Relaxed structures: BeCdHgSe3

Films of BeCdHgSe3 with (11-20) faces were cut to different thicknesses. Each has the bulk's composition, and bare surfaces. Indices refer to the conventional cell of the ordered crystal (P3m1). The in-plane lattice was held at the bulk's, and all atoms relaxed.

The (11-20) surface of BeCdHgSe3 (P3m1), 4.1 Å film, relaxed in r2SCAN:
12
Lattice="10.3443 0 0 0 7.08 0 0 0 15.0297" pbc="T T F"
Se 5.809 0.844 6.106
Se 2.184 3.557 6.225
Se 9.645 5.68 6.776
Cd 3.457 1.451 7.07
Be 0.247 3.736 7.172
Hg 7.104 5.971 7.332
Hg 7.104 2.431 7.698
Be 0.247 0.196 7.857
Cd 3.457 4.991 7.959
Se 9.645 2.14 8.254
Se 2.184 0.017 8.805
Se 5.809 4.384 8.924

The (11-20) surface of BeCdHgSe3 (P3m1), 4.1 Å film, relaxed in PBEsol:
12
Lattice="10.2474 0 0 0 7.0268 0 0 0 15.0297" pbc="T T F"
Se 5.764 0.864 6.108
Se 2.166 3.517 6.22
Se 9.554 5.632 6.743
Cd 3.421 1.423 7.078
Be 0.241 3.7 7.185
Hg 7.034 5.945 7.316
Hg 7.034 2.432 7.714
Be 0.241 0.186 7.844
Cd 3.421 4.936 7.952
Se 9.554 2.119 8.286
Se 2.166 0.003 8.81
Se 5.764 4.377 8.922

The (11-20) surface of BeCdHgSe3 (P3m1), 6.1 Å film, relaxed in r2SCAN:
18
Lattice="10.3443 0 0 0 7.08 0 0 0 17.0593" pbc="T T F"
Se 6.014 1.233 6.137
Se 2.131 3.543 6.24
Cd 3.49 1.384 6.717
Se 9.786 5.737 6.653
Hg 7.245 6.138 6.837
Be 0.16 3.681 7.102
Hg 6.81 2.17 8.53
Se 9.633 2.218 8.53
Cd 3.122 4.499 8.53
Se 5.79 4.636 8.53
Be 0.051 6.844 8.53
Se 2.282 7.001 8.53
Be 0.16 3.681 9.957
Hg 7.245 6.138 10.222
Cd 3.49 1.384 10.342
Se 9.786 5.737 10.407
Se 2.131 3.543 10.819
Se 6.014 1.233 10.923

The (11-20) surface of BeCdHgSe3 (P3m1), 6.1 Å film, relaxed in PBEsol:
18
Lattice="10.2474 0 0 0 7.0268 0 0 0 17.0593" pbc="T T F"
Se 5.969 1.223 6.146
Se 2.115 3.532 6.243
Cd 3.469 1.394 6.748
Se 9.7 5.697 6.662
Hg 7.166 6.078 6.87
Be 0.162 3.654 7.135
Hg 6.749 2.123 8.53
Se 9.536 2.168 8.53
Cd 3.073 4.464 8.53
Se 5.73 4.573 8.53
Be 0.032 6.828 8.53
Se 2.26 6.954 8.53
Be 0.162 3.654 9.925
Hg 7.166 6.078 10.19
Cd 3.469 1.394 10.312
Se 9.7 5.697 10.397
Se 2.115 3.532 10.817
Se 5.969 1.223 10.913

The (11-20) surface of BeCdHgSe3 (P3m1), 8.1 Å film, relaxed in r2SCAN:
24
Lattice="10.3443 0 0 0 7.08 0 0 0 19.089" pbc="T T F"
Se 5.948 1.112 6.002
Se 2.11 3.541 6.15
Cd 3.488 1.435 6.822
Se 9.752 5.775 6.786
Hg 7.187 6.138 7.048
Be 0.22 3.745 7.183
Hg 7.048 2.332 8.058
Cd 3.267 4.63 8.234
Se 9.693 2.265 8.569
Be 0.042 6.937 8.565
Se 2.27 7.045 8.604
Se 5.869 4.605 8.703
Se 5.869 1.065 10.386
Be 0.042 3.397 10.524
Se 2.27 3.505 10.485
Se 9.693 5.805 10.52
Cd 3.267 1.09 10.855
Hg 7.048 5.872 11.031
Be 0.22 0.205 11.906
Hg 7.187 2.598 12.041
Se 9.752 2.235 12.303
Cd 3.488 4.975 12.267
Se 2.11 0.001 12.939
Se 5.948 4.652 13.087

The (11-20) surface of BeCdHgSe3 (P3m1), 8.1 Å film, relaxed in PBEsol:
24
Lattice="10.2474 0 0 0 7.0268 0 0 0 19.089" pbc="T T F"
Se 5.897 1.118 6.022
Se 2.094 3.524 6.164
Cd 3.459 1.434 6.85
Se 9.677 5.734 6.795
Hg 7.131 6.105 7.053
Be 0.223 3.712 7.223
Hg 6.958 2.276 8.116
Cd 3.229 4.59 8.251
Se 9.597 2.227 8.591
Be 0.025 6.903 8.579
Se 2.249 6.991 8.611
Se 5.821 4.574 8.696
Se 5.821 1.061 10.393
Be 0.025 3.39 10.51
Se 2.249 3.478 10.478
Se 9.597 5.74 10.498
Cd 3.229 1.077 10.838
Hg 6.958 5.79 10.973
Be 0.223 0.198 11.866
Hg 7.131 2.591 12.036
Cd 3.459 4.948 12.239
Se 9.677 2.22 12.294
Se 2.094 0.01 12.925
Se 5.897 4.631 13.067
